Monoclinic Hf3TaSe6Te2 from first principles

Hf3TaSe6Te2 was derived from Hf3ZrSe6Te2 (P2/m; itself made from HfSe2 by substitution) by replacing Zr by Ta.

How was it computed?
r2SCAN+D3(BJ): meta-GGA DFT (our DFT code), gave the structure
HSE06+D3(BJ): hybrid DFT (our DFT code), relaxed for itself
rVV10: plane-wave DFT (our DFT code), relaxed for itself

Computing times, on virtual CPUs of a shared AMD EPYC server
Method | k-points | One run
r2SCAN+D3(BJ) (our DFT code) | 5×9×3 | 3.2 min on 2 CPUs
rVV10 (our DFT code) | 5×9×3 | 1.8 min on 1 CPU
mBEEF (VASP) | 5×9×3 | not given
r2SCAN (VASP) | 5×9×3 | not given
HSE06+D3(BJ) (our DFT code) | 5×9×3 | 58 s on 12 CPUs
One run is the wall time to compute the 12-atom cell from scratch, at fixed geometry with those k-points, plus any analysis of its bands, orbitals and charges, which differs between methods.

HSE06+D3(BJ) (our DFT code): In tests on layered crystals, this functional made a layer's own lattice about 1% too small, and put the layers about 3% too close. HSE06+D3(BJ) tends to make a metal's bands too wide and its moments too large, so a GGA is often nearer to measurement. The density of states is a broadened average over interpolated bands, and can be 20% or more from the value at the Fermi level itself.

Where are the atoms?
The crystal is monoclinic (P2/m). Its primitive cell in POSCAR format:
Hf3TaSe6Te2
1.0
6.4653 0 0.0266
0 3.7197 0
0.051 0 12.8511
Se Ta Te Hf
6 1 2 3
Direct
0.3316 0 0.1222
0.1696 0.5 0.8778
0.3248 0 0.6201
0.6752 0 0.3799
0.8304 0.5 0.1222
0.6684 0 0.8778
0 0 0.5
0.162 0.5 0.3581
0.838 0.5 0.6419
0 0 0
0.5 0.5 0
0.5 0.5 0.5

What does the calculation predict?
Property | r2SCAN+D3(BJ) | HSE06+D3(BJ) | rVV10
Formation energy (eV/atom) | −1.240 | −1.224 | −1.002
Volume per atom (Å³) | 25.75 | 23.81 | 26.38
Bulk modulus (GPa) | n/a | n/a | 34
Density of states within 0.4 eV of E_F (states/eV per atom) | 0.28 | 0.23 | 0.32
Shear modulus (GPa) | n/a | n/a | 23
Highest phonon at Γ (cm⁻¹) | 233 | n/a | 217

It has no band gap in r2SCAN+D3(BJ), and the states at the Fermi level are mainly Hf d and Ta d. It has none in HSE06+D3(BJ) either.

What is known of its stability?
At 0 K, r2SCAN+D3(BJ) finds no imaginary vibration at the zone centre.